Crystal record: Rb2KAg3C6 (C2/m)

This crystal was built from KAgC2 (P4/mmm) by replacing 66.7% of the K by Rb in an ordered pattern.

How was it computed?
Structure relaxed by r2SCAN in the program VASP. Also run on that structure: the hybrid HSE06 (Quantum ESPRESSO). Relaxed separately: PBEsol (GPAW) and the machine-learned potential MACE-MPA-0.

Computing times, on virtual CPUs of a shared Intel Xeon server
Method | k-points | One run
r2SCAN (VASP) | 5×5×3 | not given
PBEsol (GPAW) | 5×5×3 | 3.9 min on 2 CPUs
TM (VASP) | 5×5×3 | not given
HSE06 (Quantum ESPRESSO) | 3×3×2 | not given
MACE-MPA-0 | n/a | under 1 s on 1 CPU
One run is the wall time to compute the 12-atom cell from scratch, at fixed geometry with those k-points, plus any analysis of its bands, orbitals and charges, which differs between methods.

The HSE06 k-mesh misses a band edge, which was reached by a step of 0.24 eV along the r2SCAN bands. The formation energy's elemental references include diamond-cubic C.

Where are the atoms?
Monoclinic, C2/m (No. 12), with a = 12.273 Å, b = 6.263 Å, c = 8.191 Å, β = 99.7°
C 4i (0.4599, 0, 0.537), 4i (0.2006, 0, 0.784), 4i (0.1232, 0, 0.864)
Rb 4i (0.3330, 0, 0.164)
K 2c (0, 0, 1/2)
Ag 4i (0.3295, 0, 0.659), 2a (0, 0, 0)

Rb has 8 C at 3.19 to 3.26 Å; K has 8 C at 3.09 to 3.19 Å.

What is known of its stability?
At 0 K, PBEsol finds no imaginary vibration at the zone centre. In r2SCAN it is unstable against its elements.

What does the calculation predict?
Property | r2SCAN | HSE06 | PBEsol | MACE-MPA-0
Band gap (eV) | 2.71 | 3.49 | 2.40 | n/a
Formation energy (eV/atom) | 0.262 | n/a | 0.436 | 0.274
Volume per atom (Å³) | 25.85 | n/a | 25.04 | 26.41
Bulk modulus (GPa) | 30 | n/a | 31 | 34
Harmonic-mean electron mass (m_e) | 0.642 | n/a | n/a | n/a
Harmonic-mean hole mass (m_e) | 1.00 | n/a | 0.96 | n/a
Shear modulus (GPa) | 14 | n/a | 15 | 16

In r2SCAN the gap is indirect; the valence edge is mainly C p and Ag d; the conduction edge is mainly Ag p and C p.